Relaxed structures: LaSi2

In LaSi2, one Si atom in 20 was replaced by Al or Ge. All runs used one cell of 30 atoms, in which the atoms and the lattice relaxed.

Al substituting for Si in LaSi2 (I41/amd), 1 in 20, relaxed in PBE (VASP):
30
Lattice="-8.6698 4.3371 0 -4.3339 -8.6722 0 -2.1679 6.5047 6.9755" pbc="T T T"
La -10.834 -2.202 0.04
La -6.502 -2.168 0.001
La -2.17 -2.133 0.04
Si -8.665 -4.335 1.175
Si -4.328 -4.336 1.201
Si -8.676 0 1.201
Si -4.339 0 1.175
Si -8.67 4.337 1.176
Si -4.335 2.169 2.249
Si -13.013 -2.169 2.302
Si -8.662 -2.177 2.308
Si -4.341 -2.158 2.308
Si -8.66 2.171 2.302
La -6.481 -4.315 3.474
La -10.837 0.001 3.494
La -6.523 -0.02 3.474
La -10.812 4.314 3.474
La -6.528 4.361 3.474
Si -8.671 -2.18 4.677
Si -13.002 2.182 4.677
Si -8.645 2.169 4.668
Al -4.335 2.169 4.66
Si -8.694 6.505 4.668
Si -6.502 -2.168 5.784
Si -10.822 2.171 5.786
Si -6.501 2.171 5.821
Si -10.838 6.504 5.821
Si -6.517 6.504 5.786
La -8.664 -0.002 6.965
La -8.675 8.676 6.965

Ge substituting for Si in LaSi2 (I41/amd), 1 in 20, relaxed in PBE (VASP):
30
Lattice="-8.6968 4.3302 0 -4.3492 -8.6621 0 -2.1738 6.4962 6.9656" pbc="T T T"
La -10.872 -2.175 0.011
La -6.523 -2.166 0.007
La -2.174 -2.157 0.011
Si -8.692 -4.321 1.179
Si -4.342 -4.333 1.191
Si -8.704 0.001 1.191
Si -4.354 -0.01 1.179
Si -8.697 4.33 1.178
Si -4.348 2.165 2.245
Si -13.052 -2.17 2.298
Si -8.696 -2.166 2.305
Si -4.35 -2.166 2.305
Si -8.691 2.169 2.298
La -6.509 -4.323 3.482
La -10.871 -0.001 3.481
La -6.537 -0.009 3.482
La -10.861 4.325 3.477
La -6.533 4.336 3.477
Si -8.696 -2.174 4.667
Si -13.047 2.172 4.667
Si -8.729 2.165 4.66
Ge -4.348 2.165 4.67
Si -8.665 6.496 4.66
Si -6.523 -2.166 5.778
Si -10.882 2.169 5.781
Si -6.604 2.164 5.805
Si -10.789 6.496 5.805
Si -6.512 6.492 5.781
La -8.702 -0.006 6.964
La -8.691 8.666 6.964
